Relaxed structures: CaMnGe2O7

In CaMnGe2O7, one Ge atom in 6 was replaced by V or Pb. All runs used one cell of 33 atoms, in which the atoms and the lattice relaxed.

V substituting for Ge in CaMnGe2O7 (C2), 1 in 6, spin-polarized, relaxed in HSE06:
33
Lattice="4.1711 4.204 -4.6792 4.2804 -4.2665 -4.6365 -5.9544 0.1029 -4.6545" pbc="T T T"
Ge 0.431 2.325 -11.241
O 1.197 -1.652 -10.695
O 4.095 -0.433 -10.444
O -0.14 0.988 -10.238
Ca 1.758 0.045 -9.474
Mn 5.135 0.842 -9.393
Mn -1.708 0.903 -9.238
O -0.068 -3.053 -8.437
O 6.128 -0.442 -8.42
O 3.537 0.867 -8.306
O -1.135 2.37 -8.155
O 2.12 -1.758 -8.106
O -0.801 -0.324 -8.121
Ge 6.224 -1.903 -7.465
Ge -0.583 -1.845 -7.294
V 2.856 2.039 -7.257
O 4.629 -2.602 -7.146
O 1.224 1.533 -6.889
O -2.119 -2.57 -6.777
Ge 3.079 -1.868 -6.665
Ge -0.401 2.273 -6.575
O 0.335 -1.879 -5.799
O 3.741 2.212 -5.799
O 2.523 -3.225 -5.676
O -3.723 -0.357 -5.739
O 3.255 -0.436 -5.7
O -1.004 1.036 -5.494
Mn -2.732 1.076 -4.716
Ca 4.154 4.143 -4.722
Ca 0.762 -0.057 -4.534
O 2.576 1.018 -3.769
O 1.489 -1.959 -3.505
O -1.351 -0.75 -3.354

V substituting for Ge in CaMnGe2O7 (C2), 1 in 6, spin-polarized, relaxed in PBEsol:
33
Lattice="4.0945 4.1468 -4.7023 4.1916 -4.2152 -4.6746 -5.878 0.0854 -4.7222" pbc="T T T"
Ge 0.364 2.253 -11.402
O 1.476 -1.61 -10.866
O 3.9 -0.406 -10.464
O -0.237 0.862 -10.467
Mn 4.953 0.808 -9.456
Ca 1.546 0.024 -9.376
Mn -1.739 0.887 -9.378
O -0.003 -3.116 -8.469
O 5.964 -0.446 -8.454
O 3.362 0.916 -8.373
O -1.093 2.335 -8.352
O -0.726 -0.39 -8.337
O 2.213 -1.83 -8.232
Ge -0.588 -1.867 -7.379
Ge 6.176 -1.852 -7.436
V 2.71 2.13 -7.332
O 1.095 1.626 -6.976
O -2.124 -2.632 -6.935
O 4.652 -2.554 -6.839
Ge 2.996 -1.871 -6.669
Ge -0.672 2.294 -6.63
O 0.326 -1.845 -5.876
O -3.638 -0.402 -5.787
O 3.614 2.219 -5.85
O 2.419 -3.258 -5.725
O 3.033 -0.394 -5.727
O -0.983 0.857 -5.638
Ca 0.83 -0.03 -4.686
Mn -2.584 0.87 -4.68
O 2.545 0.976 -3.703
O 1.407 -1.894 -3.568
O -1.398 -0.572 -3.448
Ca 0.035 -0.011 -0.101

V substituting for Ge in CaMnGe2O7 (C2), 1 in 6, spin-polarized, relaxed in r2SCAN:
33
Lattice="4.1627 4.1744 -4.6677 4.2528 -4.2271 -4.6337 -5.9734 0.0834 -4.6876" pbc="T T T"
Ge 0.393 2.293 -11.296
O 1.206 -1.65 -10.683
O 4.021 -0.424 -10.429
O -0.214 0.944 -10.327
Ca 1.641 0.057 -9.398
Mn 5.077 0.828 -9.387
Mn -1.754 0.887 -9.278
O -0.054 -3.09 -8.414
O 6.082 -0.444 -8.39
O 3.487 0.87 -8.296
O -0.774 -0.355 -8.2
O -1.153 2.36 -8.203
O 2.137 -1.764 -8.127
Ge 6.214 -1.882 -7.402
Ge -0.606 -1.855 -7.31
V 2.817 2.081 -7.274
O 4.628 -2.606 -7.049
O -2.156 -2.597 -6.853
O 1.182 1.533 -6.93
Ge 3.051 -1.866 -6.658
Ge -0.457 2.266 -6.604
O 0.294 -1.853 -5.808
O -3.729 -0.38 -5.765
O 3.681 2.232 -5.788
O 2.473 -3.23 -5.693
O 3.178 -0.429 -5.681
O -1.009 0.974 -5.557
Mn -2.7 1.003 -4.714
Ca 0.787 -0.027 -4.581
O 2.585 0.991 -3.708
O 1.451 -1.919 -3.521
O -1.391 -0.669 -3.418
Ca -0.005 -0.021 -0.045

Pb substituting for Ge in CaMnGe2O7 (C2), 1 in 6, spin-polarized, relaxed in HSE06:
33
Lattice="4.3175 4.2925 -4.797 4.2479 -4.0807 -4.6699 -5.9598 0.0214 -4.6624" pbc="T T T"
Ca 2.472 0.243 -13.852
O 4.736 -0.285 -10.827
O 1.11 -1.653 -10.567
O -0.053 1.207 -10.334
Mn 5.202 0.952 -9.582
Mn -1.682 1.016 -9.347
Ca 1.437 0.076 -9.192
O 3.564 0.776 -8.821
O 0.045 -3.045 -8.468
O 6.195 -0.243 -8.373
O -0.727 -0.314 -8.265
O 2.133 -1.724 -8.11
O -1.159 2.423 -8.146
Ge 6.295 -1.745 -7.462
Pb 3.095 2.327 -7.546
Ge -0.566 -1.81 -7.38
O 4.691 -2.467 -7.254
O 1.266 1.352 -7.157
O -2.185 -2.531 -7.125
Ge 3.169 -1.764 -6.701
Ge -0.174 2.277 -6.725
Ge -3.738 -1.837 -6.597
O 3.378 -0.22 -5.9
O 0.253 -1.824 -5.835
O -3.496 -0.324 -5.792
O 3.716 2.455 -5.654
O -0.888 1.21 -5.562
O 2.589 -2.93 -5.529
Ca 0.841 0.059 -4.689
Mn -2.57 0.971 -4.71
O 2.679 0.997 -3.755
O -1.538 -0.236 -3.749
O 1.122 -1.817 -3.338

Pb substituting for Ge in CaMnGe2O7 (C2), 1 in 6, spin-polarized, relaxed in PBEsol:
33
Lattice="4.3013 4.2776 -4.7927 4.2144 -4.0461 -4.6633 -5.975 0.0098 -4.7026" pbc="T T T"
Ca 2.436 0.275 -13.908
O 4.785 -0.292 -10.846
O 1.024 -1.635 -10.562
O -0.116 1.186 -10.385
Mn 5.182 0.954 -9.578
Mn -1.726 1.001 -9.384
Ca 1.405 0.107 -9.246
O 3.55 0.72 -8.835
O 0.013 -3.076 -8.435
O 6.198 -0.192 -8.358
O -0.753 -0.312 -8.323
O -1.226 2.433 -8.171
O 2.039 -1.683 -8.121
Ge 6.274 -1.716 -7.454
Pb 3.06 2.303 -7.536
Ge -0.574 -1.786 -7.379
O 4.641 -2.443 -7.313
O 1.209 1.286 -7.19
O -2.207 -2.536 -7.135
Ge -0.21 2.271 -6.759
Ge 3.122 -1.722 -6.734
Ge -3.777 -1.825 -6.646
O 3.331 -0.167 -5.922
O 0.228 -1.793 -5.816
O -3.582 -0.31 -5.8
O -0.926 1.195 -5.587
O 3.655 2.46 -5.609
O 2.577 -2.893 -5.534
Ca 0.817 0.088 -4.696
Mn -2.604 0.952 -4.726
O -1.539 -0.223 -3.794
O 2.673 0.94 -3.716
O 1.094 -1.791 -3.36

Pb substituting for Ge in CaMnGe2O7 (C2), 1 in 6, spin-polarized, relaxed in r2SCAN:
33
Lattice="4.308 4.2753 -4.7826 4.231 -4.0677 -4.6656 -5.9886 0.0102 -4.6962" pbc="T T T"
Ca 2.46 0.25 -13.909
O 4.755 -0.318 -10.83
O 1.037 -1.652 -10.569
O -0.123 1.173 -10.384
Mn 5.191 0.933 -9.572
Mn -1.73 0.995 -9.366
Ca 1.409 0.093 -9.235
O 3.554 0.72 -8.81
O 0.02 -3.064 -8.433
O 6.204 -0.23 -8.355
O -0.76 -0.33 -8.298
O -1.191 2.423 -8.17
O 2.093 -1.703 -8.128
Pb 3.073 2.298 -7.533
Ge -0.596 -1.805 -7.373
Ge 6.279 -1.737 -7.445
O 4.661 -2.457 -7.275
O 1.223 1.299 -7.172
O -2.219 -2.54 -7.126
Ge -0.202 2.262 -6.751
Ge 3.137 -1.746 -6.724
Ge -3.784 -1.837 -6.639
O 3.328 -0.208 -5.899
O 0.223 -1.812 -5.829
O -3.587 -0.337 -5.786
O -0.928 1.187 -5.597
O 3.657 2.449 -5.615
O 2.579 -2.921 -5.548
Ca 0.839 0.078 -4.712
Mn -2.602 0.959 -4.719
O -1.546 -0.235 -3.773
O 2.679 0.96 -3.702
O 1.113 -1.8 -3.354
